Relaxed structures from a DFT study of O on Te's site in As2Te3 (C2/m)

They can include metastable forms and reference structures, such as a clean host or a free molecule. Learned potentials proposed many of the starting structures, and made any amorphous part.

A periodic cell (40 As, 1 O and 59 Te atoms, charge -2), relaxed in r2SCAN+rVV10:
100
Lattice="-14.6132 0 -0.0479 -6.4507 10.0542 -9.9761 -6.4507 -10.0542 -9.9761" pbc="T T T"
Te -14.788 0.05 -19.639
As -17.33 0.033 -18.562
As -24.942 1.675 -18.206
Te -19.931 -0.012 -17.084
Te -12.36 -1.77 -16.963
Te -12.81 2.113 -17.036
Te -16.363 -1.997 -16.637
Te -16.428 2.029 -16.611
O -23.444 -0.536 -16.115
As -10.539 0.146 -16.024
As -11.46 -3.934 -15.557
As -18.773 -2.022 -15.554
As -18.884 2.032 -15.641
As -11.749 4.104 -15.628
As -22.694 -1.701 -14.896
As -15.068 -0.03 -14.379
As -22.372 2.109 -14.389
As -15.115 4.003 -14.418
As -15.058 -4.075 -14.338
Te -10.181 -6.007 -13.369
Te -10.288 -1.917 -13.382
Te -17.511 -4.065 -13.341
Te -17.497 -0.008 -13.341
Te -10.199 2.083 -13.299
Te -17.522 4.021 -13.331
Te -10.258 6.079 -13.286
Te -21.357 0.036 -13.038
Te -21.322 -4.016 -12.94
Te -14.012 2.001 -12.879
Te -21.325 4.09 -12.934
Te -14.037 6.026 -12.904
Te -13.965 -6.056 -12.845
Te -14.007 -2.044 -12.841
As -9.176 -3.973 -11.536
As -9.253 0.039 -11.479
As -16.537 6 -11.472
As -9.304 -8.027 -11.409
As -16.625 -2.087 -11.426
As -16.557 1.972 -11.415
As -9.305 4.034 -11.407
As -9.283 8.054 -11.381
As -16.664 -6.189 -11.257
Te -19.192 -6.054 -10.358
Te -11.845 -3.982 -10.352
Te -19.167 -2.005 -10.365
Te -19.142 2.028 -10.352
Te -11.85 -8.024 -10.342
Te -11.817 0.035 -10.326
Te -11.816 4.039 -10.291
Te -19.129 6.032 -10.346
Te -11.817 8.051 -10.293
Te -8.342 -5.957 -9.721
Te -8.303 -1.984 -9.741
Te -15.641 -0.025 -9.677
Te -8.303 2.032 -9.684
Te -15.598 4.001 -9.7
Te -15.575 8.017 -9.717
Te -15.698 -4.069 -9.629
Te -8.281 6.087 -9.647
Te -15.698 -8.131 -9.54
As -10.867 -5.956 -8.666
As -18.273 -4.107 -8.674
As -10.844 -1.998 -8.68
As -18.178 7.91 -8.718
As -18.19 -0.019 -8.628
As -10.832 2.023 -8.596
As -18.159 3.96 -8.61
As -10.82 6.065 -8.554
Te -13.503 -6.013 -7.153
Te -6.261 -3.922 -7.154
Te -13.476 -1.995 -7.145
Te -6.197 0.049 -7.125
Te -13.441 2.019 -7.135
Te -6.136 4.091 -7.117
Te -13.419 6.038 -7.094
Te -9.958 -4.02 -6.662
Te -17.307 -2 -6.674
Te -17.275 2.009 -6.701
Te -17.207 6.018 -6.685
Te -17.435 -6.061 -6.636
Te -9.923 0.01 -6.628
Te -9.914 4.028 -6.636
As -12.39 -3.994 -5.642
As -5.146 -1.961 -5.639
As -12.37 -0.006 -5.64
As -5.087 2.069 -5.614
As -12.343 4.009 -5.602
As -16.045 -4.001 -4.489
As -8.676 -1.971 -4.427
As -15.946 0.002 -4.435
As -8.647 2.013 -4.355
As -15.854 4.054 -4.401
Te -11.094 -2.023 -3.395
Te -3.773 0.026 -3.35
Te -11.088 1.998 -3.336
Te -14.876 -2.017 -2.981
Te -7.567 -0.002 -2.877
Te -14.852 1.978 -2.913
As -10.13 0.012 -1.316
Te -12.739 -0.056 -0.314

A periodic cell (20 As, 1 O and 29 Te atoms, charge -2), relaxed in r2SCAN+rVV10:
50
Lattice="-0.8559 0 9.9521 7.3066 -10.0542 0.0239 7.3066 10.0542 0.0239" pbc="T T T"
Te 12.734 0.002 0.35
Te 5.391 -5.976 0.378
Te 5.385 -1.94 0.356
Te 5.382 1.943 0.359
Te 5.393 5.981 0.378
As 10.197 -4.014 1.409
As 10.238 0.003 1.443
As 10.194 4.016 1.411
As 2.907 -1.575 1.557
As 2.901 1.583 1.554
O 3.302 0.004 2.476
Te 7.489 -0.002 2.748
Te 7.501 -4.072 2.784
Te 7.5 4.072 2.785
Te 7.447 -8.094 2.897
Te 7.45 8.095 2.895
Te 3.731 -3.917 3.4
Te 10.967 -1.988 3.443
Te 3.729 3.915 3.401
Te 10.964 1.988 3.452
As 8.486 -2.027 4.233
As 8.479 2.024 4.232
As 8.583 -6.075 4.275
As 8.584 6.075 4.274
As 1 0 4.498
As 13.305 0.001 5.617
As 5.292 -5.986 5.74
As 5.212 -2.029 5.727
As 5.209 2.03 5.727
As 5.292 5.991 5.743
Te 10.136 -4.026 6.611
Te 2.732 -2.009 6.564
Te 10.214 0.003 6.61
Te 2.73 2.013 6.566
Te 10.136 4.028 6.609
Te 6.406 -7.971 7.237
Te 6.31 -4 7.237
Te 6.204 0 7.219
Te 6.31 4 7.234
Te 6.41 7.973 7.239
As 10.851 -1.886 8.441
As 10.85 1.894 8.438
As 3.589 0.001 8.474
As 3.55 -4.012 8.703
As 3.553 4.011 8.704
Te 0.992 0.001 9.485
Te 8.332 -6.039 9.71
Te 8.398 -2.016 9.655
Te 8.397 2.017 9.657
Te 8.331 6.039 9.71

A periodic cell (20 As, 1 O and 29 Te atoms), relaxed in HSE06:
50
Lattice="-0.8559 0 9.9521 7.3066 -10.0542 0.0239 7.3066 10.0542 0.0239" pbc="T T T"
Te 5.374 -5.994 0.373
Te 5.337 -1.983 0.413
Te 12.712 -0.002 0.356
Te 5.353 1.997 0.391
Te 5.381 5.995 0.359
As 2.771 2.006 1.334
As 2.752 -1.977 1.373
As 10.216 0.004 1.411
As 10.233 -4.047 1.51
As 10.222 4.058 1.514
Te 7.415 -8.022 2.682
Te 7.487 -3.99 2.716
Te 7.529 -0.002 2.734
Te 7.484 3.977 2.722
Te 7.394 8.002 2.686
O 2.894 -0.05 3.01
Te 3.564 -3.956 3.399
Te 10.968 -2.044 3.407
Te 10.972 2.035 3.408
Te 3.577 3.954 3.387
As 1.496 -0.016 3.946
As 8.399 -6.055 4.167
As 8.499 -2.011 4.208
As 8.506 2.001 4.215
As 8.384 6.042 4.174
As 5.313 -6.01 5.818
As 12.54 0.006 5.787
As 5.314 6.015 5.808
As 5.411 -1.992 5.886
As 5.414 1.987 5.88
Te 10.154 -4.072 6.641
Te 2.921 -1.991 6.572
Te 2.925 1.983 6.555
Te 10.096 0.002 6.658
Te 10.152 4.072 6.65
Te 6.287 -8.055 7.221
Te 6.286 8.059 7.214
Te 6.341 -4.046 7.347
Te 6.339 4.045 7.339
Te 6.353 -0.004 7.424
As 3.616 -3.997 8.611
As 10.887 -2.026 8.598
As 3.602 -0.002 8.583
As 10.886 2.043 8.605
As 3.626 4.012 8.585
Te 1.056 -0.001 9.526
Te 8.406 -6.091 9.66
Te 8.412 -2.028 9.687
Te 8.41 2.031 9.691
Te 8.401 6.097 9.682

A periodic cell (20 As, 1 O and 29 Te atoms, charge -2), relaxed in HSE06:
50
Lattice="-0.8559 0 9.9521 7.3066 -10.0542 0.0239 7.3066 10.0542 0.0239" pbc="T T T"
Te 5.347 -6.017 0.396
Te 5.425 -2.014 0.389
Te 12.678 -0.001 0.423
Te 5.43 2.017 0.388
Te 5.351 6.017 0.394
As 10.183 -4.112 1.438
As 2.865 -2.07 1.369
As 2.873 2.075 1.364
As 10.18 4.116 1.442
As 10.197 -0.001 1.473
Te 7.416 -4.015 2.709
Te 7.461 -0.001 2.681
Te 7.415 4.009 2.715
Te 7.471 -8.035 2.764
Te 7.465 8.03 2.767
O 2.983 -0.009 3.2
Te 10.865 -2.027 3.437
Te 10.869 2.021 3.437
Te 3.577 -4.015 3.462
Te 3.578 4.012 3.456
As 1.562 -0.003 4.081
As 8.386 -6.029 4.197
As 8.396 -2.023 4.187
As 8.4 2.018 4.191
As 8.385 6.026 4.199
As 5.136 -1.246 5.459
As 5.137 1.247 5.46
As 5.398 -6.096 5.85
As 12.55 0 5.836
As 5.4 6.095 5.847
Te 2.897 -1.932 6.587
Te 2.897 1.931 6.584
Te 10.217 -4.049 6.651
Te 10.088 -0.001 6.697
Te 10.215 4.046 6.653
Te 6.278 -8.127 7.304
Te 6.338 -4.159 7.295
Te 6.34 4.158 7.291
Te 6.278 8.126 7.303
Te 6.395 -0.002 7.364
As 3.851 -4.013 8.509
As 3.853 4.017 8.505
As 10.867 -2.032 8.632
As 3.593 0 8.575
As 10.865 2.035 8.634
Te 1.114 -0.002 9.608
Te 8.421 -6.118 9.671
Te 8.38 -2.045 9.685
Te 8.379 2.043 9.687
Te 8.419 6.116 9.676

A periodic cell (20 As, 1 O and 29 Te atoms, charge +2), relaxed in HSE06:
50
Lattice="-0.8559 0 9.9521 7.3066 -10.0542 0.0239 7.3066 10.0542 0.0239" pbc="T T T"
Te 5.411 1.978 0.299
Te 5.401 -5.966 0.396
Te 5.258 -2.053 0.446
Te 12.774 0.127 0.372
Te 5.553 6.072 0.401
As 2.63 -2.133 1.166
As 2.971 2.159 1.284
As 10.234 0.12 1.371
As 10.416 -3.837 1.615
As 10.239 4.023 1.551
Te 7.047 7.742 2.205
Te 7.427 3.806 2.582
Te 7.567 -0.032 2.716
Te 7.605 -3.947 2.779
Te 7.39 -7.824 2.901
Te 3.75 3.97 3.325
Te 3.321 -3.968 3.404
Te 10.991 2.085 3.399
Te 11.056 -1.969 3.469
O 0.719 -1.011 3.739
As 8.076 5.964 3.927
As 8.494 1.965 4.195
As 8.609 -5.901 4.277
As 8.556 -1.959 4.259
As 0.535 0.351 4.686
As 5.468 1.937 5.765
As 5.362 6.07 5.768
As 5.55 -5.969 5.92
As 5.569 -1.996 5.858
As 12.834 0.12 6.079
Te 3.045 -1.997 6.483
Te 2.915 1.942 6.541
Te 10.213 -4.049 6.631
Te 10.268 0.024 6.577
Te 10.32 4.09 6.575
Te 6.362 3.99 7.198
Te 6.486 0.025 7.337
Te 6.478 8.031 7.299
Te 6.462 -3.984 7.445
Te 6.477 -7.908 7.518
As 3.546 3.895 8.289
As 3.667 -3.993 8.52
As 3.644 -0.131 8.579
As 10.933 2.196 8.583
As 11.055 -1.843 8.691
Te 1.121 -0.025 9.431
Te 8.423 5.972 9.485
Te 8.5 -6.014 9.609
Te 8.45 2.042 9.62
Te 8.565 -1.974 9.702

A periodic cell (20 As, 1 O and 29 Te atoms, charge +1, net moment 1 μB), relaxed in HSE06:
50
Lattice="-0.8559 0 9.9521 7.3066 -10.0542 0.0239 7.3066 10.0542 0.0239" pbc="T T T"
Te 12.787 0.11 0.332
Te 5.435 -5.963 0.393
Te 5.27 -2.016 0.445
Te 5.398 1.983 0.357
Te 5.601 6.055 0.46
As 2.667 -2.144 1.219
As 2.904 2.121 1.312
As 10.287 0.07 1.392
As 10.297 4.019 1.52
As 10.442 -3.913 1.58
Te 7.123 7.754 2.304
Te 7.437 3.824 2.645
Te 7.567 -3.909 2.711
Te 7.381 -7.849 2.829
Te 7.604 -0.012 2.765
Te 3.379 -3.933 3.405
Te 11.03 2.086 3.43
Te 3.673 3.975 3.406
Te 11.054 -1.987 3.491
O 0.983 -1.032 3.664
As 8.147 5.966 3.987
As 8.492 -5.895 4.216
As 8.535 1.996 4.234
As 8.556 -1.998 4.26
As 0.751 0.363 4.622
As 5.307 6.069 5.735
As 5.41 -5.962 5.804
As 12.878 0.087 5.762
As 5.391 1.947 5.812
As 5.502 -1.966 5.871
Te 3.006 -1.969 6.526
Te 10.22 4.11 6.61
Te 10.189 -4.028 6.67
Te 10.231 0.024 6.679
Te 2.877 2.057 6.651
Te 6.342 4.001 7.203
Te 6.433 8.075 7.17
Te 6.377 -7.948 7.29
Te 6.411 -4.023 7.367
Te 6.403 0.036 7.391
As 10.9 2.051 8.492
As 3.651 3.928 8.458
As 3.698 -4.029 8.571
As 11.025 -1.835 8.572
As 3.601 -0.096 8.591
Te 1.079 0.012 9.472
Te 8.455 5.974 9.527
Te 8.509 -6.006 9.685
Te 8.583 -1.993 9.709
Te 8.465 2.026 9.671

A periodic cell (20 As, 1 O and 29 Te atoms), relaxed in DD-RSH-CAM:
50
Lattice="-0.8559 0 9.9521 7.3066 -10.0542 0.0239 7.3066 10.0542 0.0239" pbc="T T T"
Te 5.384 -5.992 0.381
Te 5.352 -1.983 0.423
Te 12.728 -0.003 0.362
Te 5.367 1.997 0.402
Te 5.391 5.993 0.367
As 2.761 2.001 1.347
As 2.744 -1.971 1.388
As 10.206 0.003 1.419
As 10.215 -4.054 1.506
As 10.204 4.062 1.512
Te 7.408 -8.037 2.677
Te 7.482 -3.993 2.712
Te 7.528 -0.002 2.725
Te 7.478 3.979 2.717
Te 7.385 8.017 2.68
O 2.872 -0.05 3.018
Te 3.57 -3.95 3.41
Te 10.979 -2.041 3.413
Te 10.982 2.034 3.414
Te 3.585 3.947 3.397
As 1.486 -0.016 3.957
As 8.394 -6.061 4.179
As 8.499 -2.009 4.22
As 8.506 1.998 4.227
As 8.377 6.048 4.185
As 5.322 -6.013 5.805
As 12.533 0.007 5.769
As 5.323 6.018 5.794
As 5.422 -1.993 5.876
As 5.425 1.988 5.871
Te 2.92 1.979 6.544
Te 10.15 -4.077 6.629
Te 2.916 -1.987 6.562
Te 10.149 4.078 6.638
Te 10.079 0.002 6.654
Te 6.289 -8.06 7.222
Te 6.288 8.063 7.214
Te 6.352 4.047 7.343
Te 6.355 -4.047 7.352
Te 6.363 -0.004 7.433
As 3.628 -3.994 8.606
As 10.899 -2.029 8.593
As 3.614 -0.002 8.578
As 10.899 2.044 8.6
As 3.638 4.009 8.58
Te 1.043 -0.001 9.518
Te 8.393 -6.092 9.655
Te 8.397 -2.03 9.681
Te 8.396 2.033 9.685
Te 8.388 6.101 9.678

A periodic cell (20 As, 1 O and 29 Te atoms, charge -2), relaxed in DD-RSH-CAM:
50
Lattice="-0.8559 0 9.9521 7.3066 -10.0542 0.0239 7.3066 10.0542 0.0239" pbc="T T T"
Te 5.354 -6.017 0.405
Te 5.437 -2.005 0.397
Te 12.695 -0.001 0.426
Te 5.443 2.009 0.396
Te 5.355 6.016 0.401
As 10.168 -4.108 1.449
As 2.855 -2.063 1.385
As 2.863 2.066 1.378
As 10.181 -0.001 1.473
As 10.165 4.11 1.452
Te 7.408 -4.018 2.699
Te 7.458 0 2.671
Te 7.406 4.011 2.704
Te 7.475 -8.047 2.754
Te 7.469 8.044 2.757
O 2.962 -0.009 3.225
Te 10.872 -2.03 3.446
Te 10.875 2.024 3.447
Te 3.586 -4.006 3.47
Te 3.585 4.002 3.463
As 1.554 -0.002 4.102
As 8.381 -6.034 4.206
As 8.39 -2.028 4.196
As 8.393 2.023 4.2
As 8.38 6.031 4.207
As 5.145 -1.258 5.445
As 5.147 1.258 5.446
As 5.418 -6.076 5.846
As 12.542 0 5.82
As 5.42 6.076 5.844
Te 10.22 -4.057 6.639
Te 2.887 -1.935 6.571
Te 2.887 1.936 6.566
Te 10.219 4.054 6.641
Te 10.071 -0.001 6.691
Te 6.283 -8.126 7.306
Te 6.364 -4.128 7.296
Te 6.366 4.126 7.291
Te 6.284 8.126 7.305
Te 6.392 -0.003 7.371
As 3.848 -4.009 8.516
As 3.851 4.013 8.511
As 10.88 -2.035 8.625
As 3.596 0 8.567
As 10.878 2.038 8.628
Te 1.099 -0.003 9.605
Te 8.413 -6.121 9.662
Te 8.367 -2.046 9.678
Te 8.365 2.044 9.679
Te 8.409 6.121 9.666

A periodic cell (20 As, 1 O and 29 Te atoms, charge +2), relaxed in DD-RSH-CAM:
50
Lattice="-0.8559 0 9.9521 7.3066 -10.0542 0.0239 7.3066 10.0542 0.0239" pbc="T T T"
Te 5.437 1.995 0.278
Te 5.42 -5.978 0.402
Te 12.798 0.14 0.357
Te 5.588 6.067 0.373
Te 5.296 -2.052 0.461
As 2.646 -2.152 1.186
As 2.964 2.12 1.314
As 10.252 0.109 1.424
As 10.226 4.036 1.507
As 10.406 -3.881 1.584
Te 7.098 7.783 2.212
Te 7.427 3.825 2.595
Te 7.666 -3.952 2.805
Te 7.607 -0.027 2.756
Te 7.452 -7.846 2.885
Te 3.324 -3.929 3.425
Te 11.012 2.094 3.402
Te 3.815 3.966 3.368
Te 11.105 -1.954 3.464
O 0.792 -1.03 3.731
As 8.073 5.99 3.961
As 8.515 1.993 4.235
As 8.672 -5.906 4.326
As 8.611 -1.966 4.309
As 0.564 0.335 4.678
As 5.398 1.931 5.718
As 5.287 6.071 5.712
As 5.559 -1.984 5.834
As 5.526 -5.967 5.854
As 12.748 0.106 5.977
Te 3.031 -1.99 6.484
Te 10.297 4.122 6.548
Te 10.148 -4.034 6.624
Te 10.164 0.048 6.643
Te 2.856 1.956 6.571
Te 6.313 3.98 7.158
Te 6.41 8.044 7.233
Te 6.458 0.037 7.329
Te 6.413 -7.929 7.448
Te 6.461 -3.997 7.414
As 3.587 3.904 8.356
As 3.709 -4.012 8.539
As 10.911 2.151 8.545
As 3.651 -0.145 8.569
As 11.053 -1.855 8.684
Te 1.111 -0.008 9.457
Te 8.426 5.968 9.466
Te 8.427 2.044 9.642
Te 8.485 -6.013 9.691
Te 8.548 -1.992 9.732

A periodic cell (20 As, 1 O and 29 Te atoms, charge +1, net moment 1 μB), relaxed in DD-RSH-CAM:
50
Lattice="-0.8559 0 9.9521 7.3066 -10.0542 0.0239 7.3066 10.0542 0.0239" pbc="T T T"
Te 12.8 0.114 0.333
Te 5.448 -5.966 0.402
Te 5.408 1.982 0.366
Te 5.286 -2.018 0.456
Te 5.61 6.053 0.457
As 2.653 -2.147 1.225
As 2.884 2.119 1.313
As 10.278 0.067 1.403
As 10.279 4.027 1.518
As 10.42 -3.923 1.577
Te 7.126 7.781 2.311
Te 7.432 3.83 2.638
Te 7.568 -3.913 2.704
Te 7.385 -7.868 2.819
Te 7.602 -0.01 2.764
Te 3.378 -3.918 3.424
Te 11.042 2.081 3.437
Te 3.684 3.966 3.417
Te 11.068 -1.985 3.494
O 0.984 -1.032 3.674
As 8.131 5.976 4.003
As 8.49 -5.901 4.226
As 8.534 1.998 4.249
As 8.558 -1.998 4.272
As 0.748 0.349 4.632
As 5.31 6.073 5.717
As 5.424 -5.965 5.79
As 12.882 0.088 5.753
As 5.399 1.945 5.799
As 5.516 -1.961 5.862
Te 3.004 -1.975 6.517
Te 2.861 2.042 6.638
Te 10.221 4.116 6.591
Te 10.178 -4.032 6.655
Te 10.211 0.024 6.675
Te 6.345 4.003 7.206
Te 6.437 8.073 7.174
Te 6.377 -7.948 7.301
Te 6.428 -4.021 7.371
Te 6.411 0.039 7.402
As 10.907 2.058 8.49
As 3.664 3.932 8.459
As 3.712 -4.02 8.563
As 11.037 -1.847 8.57
As 3.613 -0.091 8.587
Te 1.063 0.01 9.464
Te 8.442 5.963 9.517
Te 8.488 -5.995 9.677
Te 8.569 -1.998 9.705
Te 8.445 2.034 9.67

A periodic cell (20 As and 30 Te atoms), relaxed in HSE06:
50
Lattice="-0.8559 0 9.9521 7.3066 -10.0542 0.0239 7.3066 10.0542 0.0239" pbc="T T T"
Te 5.346 -6.022 0.411
Te 5.318 -2.019 0.417
Te 12.658 0.007 0.393
Te 5.331 2.003 0.392
Te 5.348 6.037 0.357
As 10.172 -4.01 1.441
As 2.804 -2.016 1.4
As 10.16 0.035 1.417
As 2.836 2.008 1.43
As 10.155 4.052 1.444
Te 7.389 -0.015 2.627
Te 7.351 4.005 2.576
Te 7.337 8.038 2.584
Te 7.383 -8.029 2.656
Te 7.421 -4.02 2.696
Te 3.457 -4.033 3.415
Te 10.877 -2.002 3.405
Te 3.475 -0.032 3.417
Te 10.801 2.028 3.414
Te 3.556 4.003 3.379
As 8.399 -1.99 4.148
As 0.989 -0.013 4.103
As 8.308 2.014 4.102
As 8.262 6.02 4.082
As 8.387 -6.041 4.162
As 5.294 6.037 5.836
As 5.424 -6.017 5.901
As 5.439 -2.005 5.925
As 12.662 0.011 5.881
As 5.336 1.995 5.885
Te 10.129 -4.03 6.629
Te 2.939 -2.032 6.581
Te 10.183 0.018 6.615
Te 2.853 1.985 6.608
Te 10.235 4.034 6.608
Te 6.278 4.033 7.331
Te 6.298 8.034 7.323
Te 6.338 -8.054 7.374
Te 6.367 -4.025 7.434
Te 6.34 0.023 7.418
As 3.532 4.018 8.549
As 3.568 -3.997 8.567
As 10.861 -1.984 8.589
As 3.568 -0.003 8.611
As 10.879 2.057 8.59
Te 8.369 -2.006 9.636
Te 1.051 -0.011 9.596
Te 8.382 2.022 9.611
Te 8.369 6.032 9.588
Te 8.357 -6.043 9.653
